Relaxed structures: LiH4PCO3

In LiH4PCO3, a fraction x of the P atoms was replaced by As. Every composition used one cell of 40 atoms with 4 of these sites, and the atoms and the lattice relaxed.

LiH4PCO3 (P21/c), relaxed in r2SCAN+rVV10:
{"group": "P2_1/c", "cell": {"a": 9.191, "b": 4.57, "c": 9.268, "beta": 96.84}, "sites": [["C", "4e", 0.1353, 0.2023, 0.1501], ["H", "4e", 0.0515, 0.218, 0.566], ["H", "4e", 0.0911, 0.0143, 0.2031], ["H", "4e", 0.1636, 0.1264, 0.7306], ["H", "4e", 0.2757, 0.6729, 0.9625], ["Li", "4e", 0.4936, 0.0954, 0.3595], ["O", "4e", 0.2395, 0.6226, 0.444], ["O", "4e", 0.3587, 0.1333, 0.5055], ["O", "4e", 0.4033, 0.5588, 0.6815], ["P", "4e", 0.2954, 0.0956, 0.0714]]}

Li4H16AsP3C4O12 (P1), relaxed in r2SCAN+D3(BJ):
40
Lattice="-0.017 9.2835 -0.025 4.5728 -0.0085 0.0063 -0.0107 -1.1021 -9.2608" pbc="T T T"
O 2.884 4.899 -9.2
H 2.991 1.472 -8.878
O 3.867 0.998 -8.725
P 4.119 5.536 -8.569
H 3.276 7.781 -8.557
Li 1.833 3.673 -7.956
C 3.632 7.075 -7.808
O 0.245 4.65 -7.579
H 4.491 7.521 -7.304
H 2.847 6.889 -7.075
H 0.537 0.768 -6.796
H 2.183 0.135 -6.567
O 2.536 3.022 -6.32
C 1.328 0.591 -6.067
Li 4.114 4.009 -5.934
H 0.972 -0.094 -5.299
P 1.825 2.138 -5.325
O 1.693 6.471 -5.126
H 0.764 6.149 -4.965
O 0.593 2.795 -4.708
O 3.92 5.407 -4.588
H 3.751 2.068 -4.316
O 2.823 1.736 -4.162
P 2.694 6.071 -3.966
H 3.601 8.286 -4.004
Li 0.407 4.209 -3.375
C 3.219 7.614 -3.235
O 1.975 5.215 -2.954
H 2.37 8.092 -2.747
H 3.995 7.418 -2.494
H 1.806 1.199 -2.202
H 0.177 0.489 -1.993
O 4.186 3.555 -1.797
C 1.019 0.96 -1.49
Li 2.687 4.599 -1.294
H 1.379 0.312 -0.695
As 0.407 2.589 -0.719
O 0.563 7.042 -0.472
H 1.493 6.72 -0.306
O 1.703 3.398 -0.019

Li4H16AsP3C4O12 (P1), relaxed in r2SCAN+rVV10:
40
Lattice="-0.0156 9.2922 -0.0151 4.5849 -0.0078 0.0066 -0.0114 -1.1129 -9.2543" pbc="T T T"
O 2.89 4.893 -9.191
H 3.001 1.471 -8.857
O 3.879 1 -8.702
P 4.13 5.528 -8.566
H 3.302 7.777 -8.56
Li 1.838 3.671 -7.944
C 3.653 7.071 -7.807
O 0.243 4.643 -7.574
H 4.515 7.513 -7.302
H 2.864 6.89 -7.074
H 0.548 0.761 -6.777
H 2.202 0.138 -6.55
O 2.542 3.023 -6.306
C 1.343 0.59 -6.048
Li 4.126 4.005 -5.925
H 0.992 -0.098 -5.277
P 1.83 2.14 -5.309
O 1.7 6.459 -5.13
H 0.768 6.145 -4.965
O 0.593 2.794 -4.697
O 3.931 5.405 -4.581
H 3.759 2.069 -4.299
O 2.828 1.744 -4.142
P 2.701 6.067 -3.965
H 3.59 8.29 -4.01
Li 0.408 4.211 -3.366
C 3.215 7.616 -3.238
O 1.981 5.211 -2.951
H 2.363 8.089 -2.748
H 3.996 7.426 -2.498
H 1.812 1.198 -2.181
H 0.173 0.498 -1.987
O 4.198 3.561 -1.785
C 1.015 0.963 -1.475
Li 2.693 4.6 -1.288
H 1.364 0.311 -0.676
As 0.409 2.596 -0.706
O 0.561 7.037 -0.48
H 1.494 6.722 -0.31
O 1.709 3.402 -0.01

Li2H8AsPC2O6 (P21), relaxed in rVV10:
{"group": "P2_1", "cell": {"a": 9.414, "b": 4.661, "c": 9.436, "beta": 97.36}, "sites": [["As", "2a", 0.2859, 0.4075, 0.3252], ["C", "2a", 0.1209, 0.2689, 0.4081], ["C", "2a", 0.141, 0.206, 0.9071], ["H", "2a", 0.0422, 0.1888, 0.3217], ["H", "2a", 0.0551, 0.2801, 0.8257], ["H", "2a", 0.0765, 0.4504, 0.4614], ["H", "2a", 0.1013, 0.0198, 0.9615], ["H", "2a", 0.1583, 0.1005, 0.485], ["H", "2a", 0.1699, 0.3776, 0.9852], ["H", "2a", 0.2676, 0.838, 0.2045], ["H", "2a", 0.2735, 0.6834, 0.7153], ["Li", "2a", 0.4917, 0.4095, 0.6149], ["Li", "2a", 0.4961, 0.1022, 0.1081], ["O", "2a", 0.2138, 0.6494, 0.1888], ["O", "2a", 0.2352, 0.8844, 0.6986], ["O", "2a", 0.3558, 0.3711, 0.757], ["O", "2a", 0.3643, 0.1254, 0.2484], ["O", "2a", 0.4041, 0.5867, 0.4435], ["O", "2a", 0.4063, 0.9479, 0.9312], ["P", "2a", 0.2958, 0.1025, 0.8249]]}

Li2H8AsPC2O6 (P21), relaxed in r2SCAN+D3(BJ):
{"group": "P2_1", "cell": {"a": 9.367, "b": 4.597, "c": 9.374, "beta": 97.15}, "sites": [["As", "2a", 0.288, 0.4108, 0.3252], ["C", "2a", 0.1249, 0.2731, 0.4075], ["C", "2a", 0.1426, 0.2027, 0.9074], ["H", "2a", 0.0459, 0.1929, 0.3216], ["H", "2a", 0.0567, 0.2768, 0.8265], ["H", "2a", 0.0802, 0.4546, 0.4617], ["H", "2a", 0.1034, 0.0155, 0.9625], ["H", "2a", 0.161, 0.1021, 0.4839], ["H", "2a", 0.1712, 0.3761, 0.9851], ["H", "2a", 0.2712, 0.8421, 0.2072], ["H", "2a", 0.2751, 0.6785, 0.7175], ["Li", "2a", 0.4913, 0.4126, 0.6146], ["Li", "2a", 0.496, 0.0988, 0.1081], ["O", "2a", 0.2189, 0.6518, 0.1913], ["O", "2a", 0.2379, 0.8806, 0.7006], ["O", "2a", 0.356, 0.3685, 0.7575], ["O", "2a", 0.3651, 0.1298, 0.2493], ["O", "2a", 0.4043, 0.5869, 0.4425], ["O", "2a", 0.4063, 0.9466, 0.9311], ["P", "2a", 0.2968, 0.0992, 0.8251]]}

Li2H8AsPC2O6 (P21), relaxed in r2SCAN+rVV10:
{"group": "P2_1", "cell": {"a": 9.375, "b": 4.603, "c": 9.378, "beta": 97.25}, "sites": [["As", "2a", 0.3246, 0.5895, 0.2883], ["C", "2a", 0.0937, 0.298, 0.8573], ["C", "2a", 0.4065, 0.7262, 0.1251], ["H", "2a", 0.0159, 0.1242, 0.8293], ["H", "2a", 0.0385, 0.4854, 0.8964], ["H", "2a", 0.175, 0.2245, 0.9433], ["H", "2a", 0.2065, 0.1583, 0.2716], ["H", "2a", 0.2833, 0.8212, 0.7244], ["H", "2a", 0.3202, 0.8052, 0.0459], ["H", "2a", 0.461, 0.5443, 0.0809], ["H", "2a", 0.4828, 0.8979, 0.1609], ["Li", "2a", 0.1079, 0.901, 0.496], ["Li", "2a", 0.3857, 0.0876, 0.5086], ["O", "2a", 0.0693, 0.5531, 0.5934], ["O", "2a", 0.1904, 0.3487, 0.2193], ["O", "2a", 0.2429, 0.1311, 0.6439], ["O", "2a", 0.249, 0.8706, 0.3652], ["O", "2a", 0.3004, 0.619, 0.7614], ["O", "2a", 0.442, 0.4135, 0.4046], ["P", "2a", 0.1756, 0.4007, 0.7029]]}

Li4H16As3PC4O12 (P1), relaxed in r2SCAN+rVV10:
40
Lattice="0.005 9.465 -0.0209 4.6098 0.0026 -0.002 0.0035 -1.1277 -9.348" pbc="T T T"
O 2.956 4.977 -9.282
H 3.038 1.517 -8.988
O 3.907 1.029 -8.859
P 4.183 5.623 -8.641
H 3.33 7.863 -8.629
Li 1.876 3.758 -8.06
C 3.672 7.154 -7.873
O 0.292 4.735 -7.65
H 4.521 7.594 -7.346
H 2.869 6.958 -7.159
H 0.458 0.712 -6.929
H 2.13 0.073 -6.836
O 2.675 3.1 -6.489
C 1.291 0.475 -6.268
Li 4.195 4.102 -5.992
H 1.003 -0.234 -5.493
As 1.882 2.086 -5.441
O 1.604 6.807 -5.168
H 0.729 6.328 -5.03
O 0.584 2.868 -4.712
O 4.008 5.492 -4.668
H 3.868 2.048 -4.342
O 2.995 1.563 -4.209
As 2.718 6.283 -3.938
H 3.664 8.579 -3.905
Li 0.403 4.281 -3.404
C 3.346 7.887 -3.126
O 1.907 5.306 -2.868
H 2.518 8.322 -2.567
H 4.163 7.626 -2.453
H 1.853 1.307 -2.21
H 0.21 0.605 -2.062
O 4.202 3.651 -1.813
C 1.042 1.06 -1.525
Li 2.708 4.684 -1.271
H 1.376 0.398 -0.726
As 0.408 2.677 -0.741
O 0.581 7.18 -0.439
H 1.507 6.842 -0.288
O 1.695 3.482 -0.017

LiH4AsCO3 (P21/c), relaxed in rVV10:
{"group": "P2_1/c", "cell": {"a": 9.555, "b": 4.695, "c": 9.537, "beta": 96.47}, "sites": [["As", "4e", 0.2876, 0.0923, 0.0839], ["C", "4e", 0.1286, 0.2278, 0.1743], ["H", "4e", 0.0453, 0.2061, 0.5924], ["H", "4e", 0.092, 0.0495, 0.2345], ["H", "4e", 0.1654, 0.0963, 0.7446], ["H", "4e", 0.266, 0.664, 0.9655], ["Li", "4e", 0.4941, 0.0909, 0.3638], ["O", "4e", 0.212, 0.6501, 0.4525], ["O", "4e", 0.3615, 0.1274, 0.5035], ["O", "4e", 0.4073, 0.5857, 0.6954]]}

LiH4AsCO3 (P21/c), relaxed in r2SCAN+D3(BJ):
{"group": "P2_1/c", "cell": {"a": 9.513, "b": 4.62, "c": 9.469, "beta": 96.48}, "sites": [["As", "4e", 0.289, 0.0897, 0.0837], ["C", "4e", 0.1318, 0.2255, 0.1726], ["H", "4e", 0.0481, 0.2103, 0.5908], ["H", "4e", 0.0955, 0.0471, 0.2342], ["H", "4e", 0.1671, 0.0947, 0.7421], ["H", "4e", 0.2692, 0.6596, 0.9675], ["Li", "4e", 0.4936, 0.0882, 0.3636], ["O", "4e", 0.2162, 0.6526, 0.4547], ["O", "4e", 0.3621, 0.132, 0.5039], ["O", "4e", 0.4066, 0.5862, 0.6947]]}

LiH4AsCO3 (P21/c), relaxed in r2SCAN+rVV10:
{"group": "P2_1/c", "cell": {"a": 9.528, "b": 4.625, "c": 9.457, "beta": 96.67}, "sites": [["As", "4e", 0.2894, 0.0893, 0.0825], ["C", "4e", 0.132, 0.2236, 0.1712], ["H", "4e", 0.048, 0.2131, 0.589], ["H", "4e", 0.0959, 0.0448, 0.2327], ["H", "4e", 0.1668, 0.0956, 0.7407], ["H", "4e", 0.2696, 0.6594, 0.966], ["Li", "4e", 0.4938, 0.0876, 0.3635], ["O", "4e", 0.2169, 0.6526, 0.4527], ["O", "4e", 0.3623, 0.1321, 0.5033], ["O", "4e", 0.407, 0.5864, 0.6941]]}
